Relaxed structures: CoAuCu

Hydrostatic pressure was applied to CoAuCu. The atoms and the lattice relaxed at each pressure.

CoAuCu (P3m1), at 2.5 GPa, spin-polarized, relaxed in PBE (Quantum ESPRESSO):
{"group": "P3m1", "cell": {"a": 2.726, "c": 12.847}, "sites": [["Au", "1c", "2/3", "1/3", 0.3339], ["Au", "1c", "2/3", "1/3", 0.8339], ["Co", "1a", 0, 0, 0.0073], ["Co", "1a", 0, 0, 0.5075], ["Cu", "1b", "1/3", "2/3", 0.1586], ["Cu", "1b", "1/3", "2/3", 0.6588]]}

CoAuCu (P3m1), at 5 GPa, spin-polarized, relaxed in PBE (Quantum ESPRESSO):
{"group": "P3m1", "cell": {"a": 2.713, "c": 12.772}, "sites": [["Au", "1c", "2/3", "1/3", 0.3339], ["Au", "1c", "2/3", "1/3", 0.8338], ["Co", "1a", 0, 0, 0.0074], ["Co", "1a", 0, 0, 0.5074], ["Cu", "1b", "1/3", "2/3", 0.1588], ["Cu", "1b", "1/3", "2/3", 0.6587]]}

CoAuCu (P3m1), at 7.5 GPa, spin-polarized, relaxed in PBE (Quantum ESPRESSO):
{"group": "P3m1", "cell": {"a": 2.702, "c": 12.705}, "sites": [["Au", "1c", "2/3", "1/3", 0.3338], ["Au", "1c", "2/3", "1/3", 0.8337], ["Co", "1a", 0, 0, 0.0074], ["Co", "1a", 0, 0, 0.5074], ["Cu", "1b", "1/3", "2/3", 0.1589], ["Cu", "1b", "1/3", "2/3", 0.6587]]}

CoAuCu (P3m1), at 10 GPa, spin-polarized, relaxed in PBE (Quantum ESPRESSO):
{"group": "P3m1", "cell": {"a": 2.692, "c": 12.643}, "sites": [["Au", "1c", "2/3", "1/3", 0.3337], ["Au", "1c", "2/3", "1/3", 0.8338], ["Co", "1a", 0, 0, 0.0074], ["Co", "1a", 0, 0, 0.5074], ["Cu", "1b", "1/3", "2/3", 0.1588], ["Cu", "1b", "1/3", "2/3", 0.6589]]}
